Relaxed structures: Pd6Ag2Ge

One point defect at a time was put into Pd6Ag2Ge: Ag-on-Pd antisite (13-fold site); Ag vacancy; Ge-on-Ag antisite. The perfect cell has 27 atoms. Its lattice was held, and the atoms relaxed.

Pd6Ag2Ge (P-62m), relaxed in r2SCAN:
{"group": "P-62m", "cell": {"a": 7.52, "c": 2.85}, "sites": [["Ag", "2c", "1/3", "2/3", 0], ["Ge", "1b", 0, 0, 0.5], ["Pd", "3f", 0, 0.2742, 0], ["Pd", "3g", 0, 0.635, 0.5]]}

Pd6Ag2Ge (P-62m), relaxed in PBEsol:
{"group": "P-62m", "cell": {"a": 7.469, "c": 2.809}, "sites": [["Ag", "2c", "1/3", "2/3", 0], ["Ge", "1b", 0, 0, 0.5], ["Pd", "3f", 0, 0.7226, 0], ["Pd", "3g", 0, 0.364, 0.5]]}

Pd6Ag2Ge (P-62m), relaxed in r2SCAN+D3(BJ)-ATM:
{"group": "P-62m", "cell": {"a": 7.492, "c": 2.84}, "sites": [["Ag", "2c", "1/3", "2/3", 0], ["Ge", "1b", 0, 0, 0.5], ["Pd", "3f", 0, 0.2748, 0], ["Pd", "3g", 0, 0.6349, 0.5]]}

A neutral Ag-on-Pd antisite (13-fold site) in Pd6Ag2Ge (P-62m), 27-atom cell, relaxed in r2SCAN:
{"group": "Amm2", "cell": {"a": 8.549, "b": 13.024, "c": 7.52}, "sites": [["Ag", "2b", 0.5, 0, 0.6196], ["Ag", "4d", 0, 0.1688, 0.4988], ["Ag", "8f", 0.3318, 0.1712, 0.4994], ["Ge", "2b", 0.5, 0, 0.0193], ["Ge", "4c", 0.1653, 0, 0.004], ["Pd", "2a", 0, 0, 0.2792], ["Pd", "4c", 0.1657, 0, 0.6294], ["Pd", "4c", 0.3289, 0, 0.2834], ["Pd", "4d", 0, 0.1354, 0.8598], ["Pd", "4e", 0.5, 0.1804, 0.1827], ["Pd", "8f", 0.1661, 0.1806, 0.1808], ["Pd", "8f", 0.3347, 0.1325, 0.8613]]}

A neutral Ag-on-Pd antisite (13-fold site) in Pd6Ag2Ge (P-62m), 27-atom cell, relaxed in PBEsol:
{"group": "Amm2", "cell": {"a": 8.426, "b": 12.936, "c": 7.469}, "sites": [["Ag", "2a", 0, 0, 0.6236], ["Ag", "4e", 0.5, 0.168, 0.499], ["Ag", "8f", 0.1681, 0.1699, 0.4996], ["Ge", "2a", 0, 0, 0.0154], ["Ge", "4c", 0.3344, 0, 0.0017], ["Pd", "2b", 0.5, 0, 0.28], ["Pd", "4c", 0.1703, 0, 0.2838], ["Pd", "4c", 0.3345, 0, 0.6326], ["Pd", "4d", 0, 0.1808, 0.1825], ["Pd", "4e", 0.5, 0.138, 0.859], ["Pd", "8f", 0.1656, 0.1356, 0.8604], ["Pd", "8f", 0.3338, 0.1808, 0.1809]]}

A neutral Ag vacancy in Pd6Ag2Ge (P-62m), 27-atom cell, relaxed in r2SCAN:
{"group": "P-6", "cell": {"a": 7.52, "c": 8.549}, "sites": [["Ag", "1e", "2/3", "1/3", 0], ["Ag", "2h", "1/3", "2/3", 0.3225], ["Ag", "2i", "2/3", "1/3", 0.3334], ["Ge", "1b", 0, 0, 0.5], ["Ge", "2g", 0, 0, 0.1614], ["Pd", "3j", 0.0115, 0.2889, 0], ["Pd", "3k", 0.0048, 0.6357, 0.5], ["Pd", "6l", 0.0017, 0.6337, 0.1632], ["Pd", "6l", 0.2724, 0.0007, 0.3318]]}

A neutral Ag vacancy in Pd6Ag2Ge (P-62m), 27-atom cell, relaxed in PBEsol:
{"group": "P-6", "cell": {"a": 7.469, "c": 8.426}, "sites": [["Ag", "1e", "2/3", "1/3", 0], ["Ag", "2h", "1/3", "2/3", 0.3215], ["Ag", "2i", "2/3", "1/3", 0.3335], ["Ge", "1b", 0, 0, 0.5], ["Ge", "2g", 0, 0, 0.1617], ["Pd", "3j", 0.0124, 0.2934, 0], ["Pd", "3k", 0.0048, 0.6361, 0.5], ["Pd", "6l", 0.001, 0.635, 0.1634], ["Pd", "6l", 0.2758, 0.0004, 0.3321]]}

A neutral Ge-on-Ag antisite in Pd6Ag2Ge (P-62m), 27-atom cell, relaxed in r2SCAN:
{"group": "P-6", "cell": {"a": 7.52, "c": 8.549}, "sites": [["Ag", "1e", "2/3", "1/3", 0], ["Ag", "2h", "1/3", "2/3", 0.3406], ["Ag", "2i", "2/3", "1/3", 0.3288], ["Ge", "1b", 0, 0, 0.5], ["Ge", "1c", "1/3", "2/3", 0], ["Ge", "2g", 0, 0, 0.1636], ["Pd", "3j", 0.0001, 0.2798, 0], ["Pd", "3k", 0.3661, 0.3636, 0.5], ["Pd", "6l", 0.0159, 0.6324, 0.1627], ["Pd", "6l", 0.2732, 0.0036, 0.3323]]}

A neutral Ge-on-Ag antisite in Pd6Ag2Ge (P-62m), 27-atom cell, relaxed in PBEsol:
{"group": "P-6", "cell": {"a": 7.469, "c": 8.426}, "sites": [["Ag", "1e", "2/3", "1/3", 0], ["Ag", "2h", "1/3", "2/3", 0.3382], ["Ag", "2i", "2/3", "1/3", 0.3301], ["Ge", "1b", 0, 0, 0.5], ["Ge", "1c", "1/3", "2/3", 0], ["Ge", "2g", 0, 0, 0.1641], ["Pd", "3j", 0.0023, 0.2849, 0], ["Pd", "3k", 0.3648, 0.3633, 0.5], ["Pd", "6l", 0.0119, 0.6341, 0.1638], ["Pd", "6l", 0.277, 0.0029, 0.3328]]}

A neutral Ge-on-Ag antisite in Pd6Ag2Ge (P-62m), 27-atom cell, relaxed in r2SCAN+D3(BJ)-ATM:
{"group": "P-6", "cell": {"a": 7.492, "c": 8.52}, "sites": [["Ag", "1e", "2/3", "1/3", 0], ["Ag", "2h", "1/3", "2/3", 0.3402], ["Ag", "2i", "2/3", "1/3", 0.3289], ["Ge", "1b", 0, 0, 0.5], ["Ge", "1c", "1/3", "2/3", 0], ["Ge", "2g", 0, 0, 0.1635], ["Pd", "3j", 0.0006, 0.2811, 0], ["Pd", "3k", 0.3663, 0.3638, 0.5], ["Pd", "6l", 0.0151, 0.6327, 0.1629], ["Pd", "6l", 0.2739, 0.0034, 0.3325]]}
